Relaxed structures: Sc2AlInN4

Biaxial strain was applied to Sc2AlInN4 in the (001) plane. Positive strain is tensile. Indices refer to the conventional cell of the ordered crystal (Pmm2). The atoms and the rest of the lattice relaxed, so that the only stress is the imposed one.

Sc2AlInN4 (Pmm2), -0.8% biaxial strain in the (001) plane, relaxed in PBEsol (VASP):
{"group": "Pmm2", "cell": {"a": 3.113, "b": 4.436, "c": 6.251}, "sites": [["Al", "1a", 0, 0, 0.6298], ["In", "1d", 0.5, 0.5, 0.3744], ["N", "1b", 0, 0.5, 0.1097], ["N", "1b", 0, 0.5, 0.63], ["N", "1c", 0.5, 0, 0.4014], ["N", "1c", 0.5, 0, 0.8666], ["Sc", "1a", 0, 0, 0.1232], ["Sc", "1d", 0.5, 0.5, 0.8648]]}

Sc2AlInN4 (Pmm2), -1.6% biaxial strain in the (001) plane, relaxed in PBEsol (VASP):
{"group": "Pmm2", "cell": {"a": 3.088, "b": 4.4, "c": 6.281}, "sites": [["Al", "1a", 0, 0, 0.63], ["In", "1d", 0.5, 0.5, 0.3745], ["N", "1b", 0, 0.5, 0.1095], ["N", "1b", 0, 0.5, 0.6301], ["N", "1c", 0.5, 0, 0.4019], ["N", "1c", 0.5, 0, 0.8664], ["Sc", "1a", 0, 0, 0.123], ["Sc", "1d", 0.5, 0.5, 0.8646]]}

Sc2AlInN4 (Pmm2), -2.4% biaxial strain in the (001) plane, relaxed in PBEsol (VASP):
{"group": "Pmm2", "cell": {"a": 3.063, "b": 4.365, "c": 6.313}, "sites": [["Al", "1a", 0, 0, 0.6301], ["In", "1d", 0.5, 0.5, 0.3745], ["N", "1b", 0, 0.5, 0.1093], ["N", "1b", 0, 0.5, 0.6303], ["N", "1c", 0.5, 0, 0.4025], ["N", "1c", 0.5, 0, 0.8663], ["Sc", "1a", 0, 0, 0.1227], ["Sc", "1d", 0.5, 0.5, 0.8643]]}

Sc2AlInN4 (Pmm2), -2.4% biaxial strain in the (001) plane, other dimensions held, relaxed in PBEsol (VASP):
{"group": "Pmm2", "cell": {"a": 3.063, "b": 4.365, "c": 6.223}, "sites": [["Al", "1a", 0, 0, 0.6307], ["In", "1d", 0.5, 0.5, 0.374], ["N", "1b", 0, 0.5, 0.1093], ["N", "1b", 0, 0.5, 0.6298], ["N", "1c", 0.5, 0, 0.4017], ["N", "1c", 0.5, 0, 0.866], ["Sc", "1a", 0, 0, 0.124], ["Sc", "1d", 0.5, 0.5, 0.8646]]}
